Relaxed structures: Ti2Sn3S10

Sheets with different numbers of layers were taken from layered Ti2Sn3S10, stacked as in the bulk. Each sheet stands free in vacuum, and its atoms and in-plane lattice relaxed.

A sheet of Ti2Sn3S10 (C2/m), 1 layer, relaxed in PBE+D3(BJ) (GPAW):
15
Lattice="15.5749 0.0002 0 -0.4062 3.5337 0 0 0 16.0079" pbc="T T F"
S 10.081 1.159 6.489
S 0.847 1.888 6.497
S 13.055 3.291 6.515
S 4.314 0.496 6.607
S 6.863 2.579 6.665
Ti 8.884 2.811 7.787
Sn 0 0 8.004
Sn 12.212 1.404 8.03
Sn 2.957 2.13 7.978
Ti 6.285 0.722 8.221
S 8.306 0.955 9.343
S 10.855 3.038 9.4
S 2.114 0.243 9.493
S 14.321 1.646 9.51
S 5.088 2.375 9.519

A sheet of Ti2Sn3S10 (C2/m), 2 layers, relaxed in PBE+D3(BJ) (GPAW):
30
Lattice="15.5718 -0.0001 0 -0.4062 3.5336 0 0 0 21.7194" pbc="T T F"
S 0.859 1.889 6.447
S 10.077 1.158 6.504
S 13.059 3.291 6.476
S 4.343 0.499 6.575
S 6.897 2.583 6.666
Ti 8.899 2.813 7.829
Sn 2.97 2.132 7.928
Sn 0.012 0.001 7.953
Sn 12.218 1.405 7.994
Ti 6.303 0.725 8.209
S 2.123 0.244 9.437
S 8.307 0.955 9.367
S 10.895 3.043 9.393
S 14.333 1.648 9.461
S 5.093 2.376 9.488
S 0.803 1.882 12.231
S 4.179 0.48 12.283
S 10.573 1.215 12.327
S 7.135 2.61 12.259
S 13.161 3.303 12.352
Ti -0.001 0 13.511
Sn 9.25 2.853 13.726
Sn 6.29 0.723 13.766
Sn 2.926 2.127 13.791
Ti 12.569 1.445 13.89
S 1.959 0.225 15.145
S 14.57 1.675 15.054
S 8.408 0.967 15.243
S 11.39 3.1 15.216
S 5.036 2.369 15.273
